Monoclinic WCr3O8 from first principles

The starting structure is that of CrO2 (Pnma), with 1/4 of the Cr replaced by W in one ordered arrangement.

How was it computed?
We optimised the atoms and lattice with plane-wave PBE, keeping the symmetry. We then ran r2SCAN on the result. For comparison we relaxed it with the machine-learned potential MACE-MPA-0.

Computing times, on virtual CPUs of a shared Intel Xeon (Granite Rapids) server
Method | k-points | One run
PBE | 7×11×3 | 2.3 min on 4 CPUs
r2SCAN | 7×11×3 | 4.3 min on 2 CPUs
MACE-MPA-0 | n/a | under 1 s on 1 CPU
One run is the wall time to compute the 12-atom cell from scratch, at fixed geometry with those k-points, plus any analysis of its bands, orbitals and charges, which differs between methods.

A machine-learned potential finds that this structure, once disturbed, distorts and gains at least 7 meV per atom. PBE often misses the gap of magnetic compounds like this one. Bulk WCr3O8 was computed with parallel spins. At its relaxed geometry under PBE, the lower of two antiparallel starts ends about 95 meV per magnetic atom higher, and no other order was tried. A review of the runs doubts the spin moment per atom from PBE, as the k-mesh, or the interpolation on it, may be too coarse.

Where are the atoms?
The crystal is monoclinic (Pm). Its primitive cell in fractional coordinates:
a, b, c = 4.823, 2.941, 9.539 Å; α, β, γ = 90°, 90.87°, 90°
O 0.3212 0 0.2754
O 0.1932 0 0.7795
O 0.695 0.5 0.7257
O 0.8227 0.5 0.2279
O 0.6987 0 0.46
O 0.7774 0 0.9684
O 0.3072 0.5 0.529
O 0.1882 0.5 0.0375
Cr 0.4747 0 0.6215
Cr 0.0223 0 0.1523
Cr 0.5285 0.5 0.3583
W 0.9709 0.5 0.8645

What does the calculation predict?
Property | Method and value
Formation energy (eV/atom) | PBE gives −1.916
Spin moment per atom (μB) | PBE gives 0.62, r2SCAN gives 0.64
Volume per atom (Å³) | PBE gives 11.28, MACE-MPA-0 gives 11.48
Bulk modulus (GPa) | MACE-MPA-0 gives 113

It has no band gap in PBE, and the states at the Fermi level are mainly Cr d and O p.

What is known of its stability?
At 0 K, MACE-MPA-0 finds a vibration that is very soft or unstable.